Relaxed structures: Ge2Si

Films of Ge2Si with (100) faces were cut to different thicknesses. Hydrogen caps every broken bond. Indices refer to the conventional cell of the ordered crystal (Imma). On the cubic axes of the simpler crystal in which Si and Ge aren't told apart, (100) is of the type {110}. The in-plane lattice was held at the bulk's, and all atoms relaxed.

Ge2Si (Imma), relaxed in r2SCAN (VASP):
{"group": "Imma", "cell": {"a": 3.953, "b": 3.955, "c": 16.751}, "sites": [["Ge", "4e", 0, 0.25, 0.5426], ["Ge", "4e", 0, 0.25, 0.8716], ["Si", "4e", 0, 0.25, 0.2106]]}

The (100) surface of Ge2Si (Imma), 4.0 Å film, hydrogen-capped, relaxed in r2SCAN (VASP):
24
Lattice="16.752 0 0 0 3.9556 0 0 0 17.5024" pbc="T T F"
H 2.612 0 6.481
H 5.764 1.978 6.481
H 8.219 0 6.594
H 13.807 0 6.577
H 0.157 1.978 6.594
H 11.321 1.978 6.577
Ge 3.493 0 7.741
Ge 4.883 1.978 7.741
Si 9.075 0 7.815
Ge 14.713 0 7.819
Ge 10.415 1.978 7.819
Si 16.053 1.978 7.815
Ge 2.039 0 9.683
Si 7.677 0 9.687
Si 0.699 1.978 9.687
Ge 6.337 1.978 9.683
Ge 13.259 0 9.761
Ge 11.869 1.978 9.761
H 2.945 0 10.925
H 8.533 0 10.908
H 5.431 1.978 10.925
H 16.595 1.978 10.908
H 14.14 0 11.021
H 10.988 1.978 11.021

The (100) surface of Ge2Si (Imma), 4.0 Å film, hydrogen-capped, relaxed in PBEsol (GPAW):
24
Lattice="16.7709 0 0 0 3.9639 0 0 0 17.5024" pbc="T T F"
H 2.595 0 6.459
H 5.79 1.982 6.459
H 8.214 0 6.58
H 13.804 0 6.558
H 0.171 1.982 6.58
H 11.352 1.982 6.558
Ge 3.495 0 7.737
Ge 4.89 1.982 7.737
Si 9.084 0 7.814
Ge 14.727 0 7.818
Ge 10.429 1.982 7.818
Si 16.073 1.982 7.814
Ge 2.044 0 9.684
Si 7.687 0 9.689
Si 0.698 1.982 9.689
Ge 6.342 1.982 9.684
Ge 13.275 0 9.766
Ge 11.881 1.982 9.766
H 2.967 0 10.945
H 8.557 0 10.922
H 5.418 1.982 10.945
H 16.6 1.982 10.922
H 14.176 0 11.043
H 10.981 1.982 11.043

The (100) surface of Ge2Si (Imma), 5.9 Å film, hydrogen-capped, relaxed in r2SCAN (VASP):
30
Lattice="16.752 0 0 0 3.9556 0 0 0 19.4816" pbc="T T F"
H 2.614 0 6.515
H 13.857 0 6.521
H 5.762 1.978 6.515
H 11.271 1.978 6.521
H 8.161 0 6.625
H 0.215 1.978 6.625
Ge 3.49 0 7.781
Si 9.051 0 7.823
Ge 14.732 0 7.787
Ge 4.886 1.978 7.781
Ge 10.396 1.978 7.787
Si 16.077 1.978 7.823
Ge 2.041 0 9.741
Si 7.705 0 9.741
Ge 13.275 0 9.741
Si 0.671 1.978 9.741
Ge 6.335 1.978 9.741
Ge 11.853 1.978 9.741
Ge 3.49 0 11.701
Si 9.051 0 11.658
Ge 14.732 0 11.695
Ge 4.886 1.978 11.701
Ge 10.396 1.978 11.695
Si 16.077 1.978 11.658
H 8.161 0 12.857
H 0.215 1.978 12.857
H 2.614 0 12.967
H 13.857 0 12.96
H 5.762 1.978 12.967
H 11.271 1.978 12.96

The (100) surface of Ge2Si (Imma), 5.9 Å film, hydrogen-capped, relaxed in PBEsol (GPAW):
30
Lattice="16.7709 0 0 0 3.9639 0 0 0 19.4816" pbc="T T F"
H 2.596 0 6.493
H 13.86 0 6.497
H 5.789 1.982 6.493
H 11.296 1.982 6.497
H 8.152 0 6.612
H 0.233 1.982 6.612
Ge 3.493 0 7.775
Si 9.057 0 7.821
Ge 14.75 0 7.784
Ge 4.892 1.982 7.775
Ge 10.406 1.982 7.784
Si 16.1 1.982 7.821
Ge 2.047 0 9.741
Si 7.713 0 9.741
Ge 13.291 0 9.741
Si 0.673 1.982 9.741
Ge 6.339 1.982 9.741
Ge 11.866 1.982 9.741
Ge 3.493 0 11.706
Si 9.057 0 11.66
Ge 14.75 0 11.698
Ge 4.892 1.982 11.706
Ge 10.406 1.982 11.698
Si 16.1 1.982 11.66
H 8.152 0 12.87
H 0.233 1.982 12.87
H 2.596 0 12.989
H 13.86 0 12.984
H 5.789 1.982 12.989
H 11.296 1.982 12.984

The (100) surface of Ge2Si (Imma), 7.9 Å film, hydrogen-capped, relaxed in r2SCAN (VASP):
36
Lattice="16.752 0 0 0 3.9556 0 0 0 21.4609" pbc="T T F"
H 2.614 0 6.519
H 13.896 0 6.498
H 5.762 1.978 6.519
H 11.232 1.978 6.498
H 8.125 0 6.65
H 0.251 1.978 6.65
Ge 3.49 0 7.785
Si 9.03 0 7.837
Ge 14.754 0 7.775
Ge 4.886 1.978 7.785
Ge 10.374 1.978 7.775
Si 16.098 1.978 7.837
Ge 13.276 0 9.715
Ge 11.852 1.978 9.715
Ge 2.051 0 9.756
Si 7.701 0 9.769
Si 0.675 1.978 9.769
Ge 6.325 1.978 9.756
Ge 3.476 0 11.746
Si 9.051 0 11.692
Ge 14.701 0 11.705
Ge 4.9 1.978 11.746
Ge 10.427 1.978 11.705
Si 16.077 1.978 11.692
Si 7.722 0 13.624
Si 0.654 1.978 13.624
Ge 1.998 0 13.686
Ge 13.262 0 13.676
Ge 6.378 1.978 13.686
Ge 11.866 1.978 13.676
H 8.627 0 14.811
H 16.501 1.978 14.811
H 14.138 0 14.942
H 10.99 1.978 14.942
H 2.856 0 14.963
H 5.52 1.978 14.963

The (100) surface of Ge2Si (Imma), 7.9 Å film, hydrogen-capped, relaxed in PBEsol (GPAW):
36
Lattice="16.7709 0 0 0 3.9639 0 0 0 21.4609" pbc="T T F"
H 2.599 0 6.494
H 13.897 0 6.474
H 5.787 1.982 6.494
H 11.259 1.982 6.474
H 8.116 0 6.638
H 0.27 1.982 6.638
Ge 3.493 0 7.779
Si 9.038 0 7.835
Ge 14.772 0 7.772
Ge 4.893 1.982 7.779
Ge 10.385 1.982 7.772
Si 16.119 1.982 7.835
Ge 13.292 0 9.716
Ge 11.865 1.982 9.716
Ge 2.053 0 9.754
Si 7.71 0 9.769
Si 0.675 1.982 9.769
Ge 6.332 1.982 9.754
Ge 3.479 0 11.745
Si 9.06 0 11.692
Ge 14.718 0 11.707
Ge 4.906 1.982 11.745
Ge 10.439 1.982 11.707
Si 16.096 1.982 11.692
Si 7.733 0 13.626
Si 0.652 1.982 13.626
Ge 1.999 0 13.689
Ge 13.278 0 13.682
Ge 6.386 1.982 13.689
Ge 11.878 1.982 13.682
H 8.655 0 14.823
H 16.501 1.982 14.823
H 2.874 0 14.986
H 14.172 0 14.967
H 5.511 1.982 14.986
H 10.984 1.982 14.967
